Relaxed structures: NpFe2Si2

In NpFe2Si2, one Fe atom in 10 was replaced by Ni or Cu. All runs used one cell of 25 atoms, in which the atoms and the lattice relaxed.

NpFe2Si2 (I4/mmm), spin-polarized, relaxed in r2SCAN (VASP):
{"group": "I4/mmm", "cell": {"a": 3.983, "c": 9.309}, "sites": [["Fe", "4d", 0, 0.5, 0.25], ["Np", "2a", 0, 0, 0], ["Si", "4e", 0, 0, 0.365]]}

NpFe2Si2 (I4/mmm), spin-polarized, relaxed in mBEEF (VASP) (doubtful):
{"group": "I4/mmm", "cell": {"a": 3.943, "c": 9.153}, "sites": [["Fe", "4d", 0, 0.5, 0.25], ["Np", "2a", 0, 0, 0], ["Si", "4e", 0, 0, 0.3688]]}

Ni substituting for Fe in NpFe2Si2 (I4/mmm), 1 in 10, spin-polarized, relaxed in PBEsol (our DFT code):
{"group": "I-4", "cell": {"a": 8.698, "c": 9.377}, "sites": [["Fe", "2d", 0, 0.5, 0.75], ["Fe", "8g", 0.0984, 0.7973, 0.2503], ["Fe", "8g", 0.1005, 0.8014, 0.7515], ["Ni", "2c", 0, 0.5, 0.25], ["Np", "2a", 0, 0, 0], ["Np", "8g", 0.1006, 0.2987, 0.5044], ["Si", "4e", 0, 0, 0.3697], ["Si", "8g", 0.0998, 0.3003, 0.1266], ["Si", "8g", 0.1014, 0.2992, 0.8686]]}

Cu substituting for Fe in NpFe2Si2 (I4/mmm), 1 in 10, spin-polarized, relaxed in PBEsol (our DFT code):
{"group": "I-4", "cell": {"a": 8.703, "c": 9.413}, "sites": [["Cu", "2c", 0, 0.5, 0.25], ["Fe", "2d", 0, 0.5, 0.75], ["Fe", "8g", 0.0984, 0.7968, 0.2513], ["Fe", "8g", 0.1001, 0.8013, 0.7498], ["Np", "2a", 0, 0, 0], ["Np", "8g", 0.0997, 0.2986, 0.5041], ["Si", "4e", 0, 0, 0.3701], ["Si", "8g", 0.1009, 0.2986, 0.8681], ["Si", "8g", 0.1013, 0.2959, 0.1242]]}

Cu substituting for Fe in NpFe2Si2 (I4/mmm), 1 in 10, spin-polarized, relaxed in mBEEF (VASP) (doubtful):
{"group": "I-4", "cell": {"a": 8.883, "c": 9.302}, "sites": [["Cu", "2c", 0, 0.5, 0.25], ["Fe", "2d", 0, 0.5, 0.75], ["Fe", "8g", 0.0987, 0.7971, 0.2523], ["Fe", "8g", 0.1, 0.8009, 0.75], ["Np", "2a", 0, 0, 0], ["Np", "8g", 0.0993, 0.2985, 0.5083], ["Si", "4e", 0, 0, 0.3698], ["Si", "8g", 0.1012, 0.2979, 0.8681], ["Si", "8g", 0.1014, 0.2947, 0.1246]]}
